Relaxed structures: ScZrCoZn

In ScZrCoZn, every Zr atom was replaced by Ti, Nb, Hf or Ta. Each began in the structure of ScZrCoZn, and the atoms and the lattice relaxed within its symmetry.

ScZrCoZn (P4mm), spin-polarized, relaxed in PBEsol (VASP):
{"group": "P4mm", "cell": {"a": 3.174, "c": 6.566}, "sites": [["Co", "1b", 0.5, 0.5, 0.2415], ["Sc", "1a", 0, 0, 0.0005], ["Zn", "1b", 0.5, 0.5, 0.7372], ["Zr", "1a", 0, 0, 0.4661]]}

ScTiCoZn (P4mm), spin-polarized, relaxed in PBEsol (VASP):
{"group": "P4mm", "cell": {"a": 3.053, "c": 6.47}, "sites": [["Co", "1b", 0.5, 0.5, 0.2737], ["Sc", "1a", 0, 0, 0.0016], ["Ti", "1a", 0, 0, 0.4606], ["Zn", "1b", 0.5, 0.5, 0.7094]]}

ScNbCoZn (P4mm), relaxed in PBEsol (VASP):
{"group": "P4mm", "cell": {"a": 3.077, "c": 6.513}, "sites": [["Co", "1b", 0.5, 0.5, 0.2519], ["Nb", "1a", 0, 0, 0.4656], ["Sc", "1a", 0, 0, 0.004], ["Zn", "1b", 0.5, 0.5, 0.7238]]}

ScTaCoZn (P4mm), relaxed in PBEsol (VASP):
{"group": "P4mm", "cell": {"a": 3.102, "c": 6.436}, "sites": [["Co", "1b", 0.5, 0.5, 0.2626], ["Sc", "1a", 0, 0, 0.998], ["Ta", "1a", 0, 0, 0.465], ["Zn", "1b", 0.5, 0.5, 0.7197]]}

ScTiCoZn (P4mm), held on the lattice of ScZrCoZn, spin-polarized, relaxed in r2SCAN (VASP):
{"group": "P4mm", "cell": {"a": 3.246, "c": 6.588}, "sites": [["Co", "1b", 0.5, 0.5, 0.2695], ["Sc", "1a", 0, 0, 0.0008], ["Ti", "1a", 0, 0, 0.4671], ["Zn", "1b", 0.5, 0.5, 0.7079]]}

ScTiCoZn (P4mm), held on the lattice of ScZrCoZn, spin-polarized, relaxed in PBEsol (VASP):
{"group": "P4mm", "cell": {"a": 3.174, "c": 6.566}, "sites": [["Co", "1b", 0.5, 0.5, 0.2814], ["Sc", "1a", 0, 0, 0.0023], ["Ti", "1a", 0, 0, 0.4571], ["Zn", "1b", 0.5, 0.5, 0.7045]]}
